Relaxed structures: KNaTeBr6

A uniaxial stress strained KNaTeBr6 along [11-20]. Positive strain is tensile. Indices refer to the conventional cell of the ordered crystal (P312). The atoms and the rest of the lattice relaxed, so that the only stress is the imposed one.

KNaTeBr6 (P312), relaxed in LDA (GPAW):
{"group": "P312", "cell": {"a": 7.177, "c": 6.542}, "sites": [["Br", "6l", 0.3784, 0.0168, 0.7418], ["K", "1a", 0, 0, 0], ["Na", "1d", "1/3", "2/3", 0.5], ["Te", "1f", "2/3", "1/3", 0.5]]}

KNaTeBr6 (P312), -0.5% uniaxial strain along [11-20], relaxed in r2SCAN (our DFT code):
{"group": "C2", "cell": {"a": 7.325, "b": 12.787, "c": 7.029, "beta": 90.21}, "sites": [["Br", "4c", 0.1347, 0.5113, 0.274], ["Br", "4c", 0.1649, 0.8115, 0.2737], ["Br", "4c", 0.1967, 0.1769, 0.2745], ["K", "2a", 0, 0.9998, 0], ["Na", "2b", 0, 0.3341, 0.5], ["Te", "2b", 0, 0.6665, 0.5]]}

KNaTeBr6 (P312), -0.5% uniaxial strain along [11-20], relaxed in PBEsol (our DFT code):
{"group": "C2", "cell": {"a": 7.301, "b": 12.743, "c": 6.97, "beta": 90.18}, "sites": [["Br", "4c", 0.1333, 0.5116, 0.2728], ["Br", "4c", 0.1653, 0.8106, 0.2723], ["Br", "4c", 0.1979, 0.1775, 0.2733], ["K", "2a", 0, 0.9998, 0], ["Na", "2b", 0, 0.3341, 0.5], ["Te", "2b", 0, 0.6666, 0.5]]}

KNaTeBr6 (P312), -0.5% uniaxial strain along [11-20], relaxed in LDA (GPAW):
{"group": "C2", "cell": {"a": 7.141, "b": 12.48, "c": 6.547, "beta": 90.28}, "sites": [["Br", "4c", 0.1294, 0.5088, 0.2585], ["Br", "4c", 0.1713, 0.81, 0.2576], ["Br", "4c", 0.1948, 0.181, 0.2589], ["K", "2a", 0, 0.9996, 0], ["Na", "2b", 0, 0.3344, 0.5], ["Te", "2b", 0, 0.6666, 0.5]]}

KNaTeBr6 (P312), +0.5% uniaxial strain along [11-20], relaxed in r2SCAN (our DFT code):
{"group": "C2", "cell": {"a": 7.399, "b": 12.72, "c": 7.007, "beta": 90.19}, "sites": [["Br", "4c", 0.1353, 0.4892, 0.7264], ["Br", "4c", 0.1667, 0.1876, 0.726], ["Br", "4c", 0.2013, 0.8231, 0.7267], ["K", "2a", 0, 0.9997, 0], ["Na", "2b", 0, 0.6674, 0.5], ["Te", "2b", 0, 0.3332, 0.5]]}

KNaTeBr6 (P312), +0.5% uniaxial strain along [11-20], relaxed in PBEsol (our DFT code):
{"group": "C2", "cell": {"a": 7.374, "b": 12.675, "c": 6.947, "beta": 90.19}, "sites": [["Br", "4c", 0.1338, 0.4889, 0.7277], ["Br", "4c", 0.1669, 0.1884, 0.7272], ["Br", "4c", 0.2026, 0.8225, 0.7281], ["K", "2a", 0, 0.9998, 0], ["Na", "2b", 0, 0.6675, 0.5], ["Te", "2b", 0, 0.3332, 0.5]]}

KNaTeBr6 (P312), +0.5% uniaxial strain along [11-20], relaxed in LDA (GPAW):
{"group": "C2", "cell": {"a": 7.213, "b": 12.382, "c": 6.537, "beta": 90.27}, "sites": [["Br", "4c", 0.1304, 0.492, 0.7421], ["Br", "4c", 0.1735, 0.1884, 0.7411], ["Br", "4c", 0.2004, 0.8193, 0.7424], ["K", "2a", 0, 0.9997, 0], ["Na", "2b", 0, 0.6677, 0.5], ["Te", "2b", 0, 0.3332, 0.5]]}

KNaTeBr6 (P312), +1% uniaxial strain along [11-20], relaxed in r2SCAN (our DFT code):
{"group": "C2", "cell": {"a": 7.436, "b": 12.686, "c": 6.997, "beta": 90.39}, "sites": [["Br", "4c", 0.1355, 0.4894, 0.7267], ["Br", "4c", 0.1675, 0.1871, 0.7257], ["Br", "4c", 0.2035, 0.8231, 0.7272], ["K", "2a", 0, 0.9995, 0], ["Na", "2b", 0, 0.6681, 0.5], ["Te", "2b", 0, 0.3331, 0.5]]}

KNaTeBr6 (P312), +1% uniaxial strain along [11-20], relaxed in PBEsol (our DFT code):
{"group": "C2", "cell": {"a": 7.411, "b": 12.64, "c": 6.936, "beta": 90.38}, "sites": [["Br", "4c", 0.1341, 0.4891, 0.728], ["Br", "4c", 0.1677, 0.1879, 0.7269], ["Br", "4c", 0.2049, 0.8225, 0.7288], ["K", "2a", 0, 0.9995, 0], ["Na", "2b", 0, 0.6682, 0.5], ["Te", "2b", 0, 0.3331, 0.5]]}

KNaTeBr6 (P312), +1% uniaxial strain along [11-20], relaxed in LDA (GPAW):
{"group": "C2", "cell": {"a": 7.249, "b": 12.333, "c": 6.533, "beta": 90.53}, "sites": [["Br", "4c", 0.1309, 0.4924, 0.7423], ["Br", "4c", 0.1746, 0.1876, 0.7403], ["Br", "4c", 0.2031, 0.8194, 0.743], ["K", "2a", 0, 0.9992, 0], ["Na", "2b", 0, 0.6688, 0.5], ["Te", "2b", 0, 0.3331, 0.5]]}

KNaTeBr6 (P312), +1% uniaxial strain along [11-20], other dimensions held, relaxed in r2SCAN (our DFT code):
{"group": "C2", "cell": {"a": 7.436, "b": 12.752, "c": 7.019, "beta": 90.0}, "sites": [["Br", "4c", 0.1351, 0.4888, 0.7254], ["Br", "4c", 0.1658, 0.1878, 0.725], ["Br", "4c", 0.2019, 0.8231, 0.7265], ["K", "2a", 0, 0.9998, 0], ["Na", "2b", 0, 0.6676, 0.5], ["Te", "2b", 0, 0.3333, 0.5]]}

KNaTeBr6 (P312), +1% uniaxial strain along [11-20], other dimensions held, relaxed in PBEsol (our DFT code):
{"group": "C2", "cell": {"a": 7.411, "b": 12.709, "c": 6.959, "beta": 90.0}, "sites": [["Br", "4c", 0.1338, 0.4885, 0.7266], ["Br", "4c", 0.166, 0.1886, 0.7261], ["Br", "4c", 0.2032, 0.8225, 0.7279], ["K", "2a", 0, 0.9998, 0], ["Na", "2b", 0, 0.6677, 0.5], ["Te", "2b", 0, 0.3333, 0.5]]}

KNaTeBr6 (P312), +1% uniaxial strain along [11-20], other dimensions held, relaxed in LDA (GPAW):
{"group": "C2", "cell": {"a": 7.249, "b": 12.431, "c": 6.542, "beta": 90.0}, "sites": [["Br", "4c", 0.1308, 0.4916, 0.7406], ["Br", "4c", 0.1722, 0.1888, 0.7401], ["Br", "4c", 0.2007, 0.8192, 0.7424], ["K", "2a", 0, 0.9995, 0], ["Na", "2b", 0, 0.6679, 0.5], ["Te", "2b", 0, 0.3333, 0.5]]}
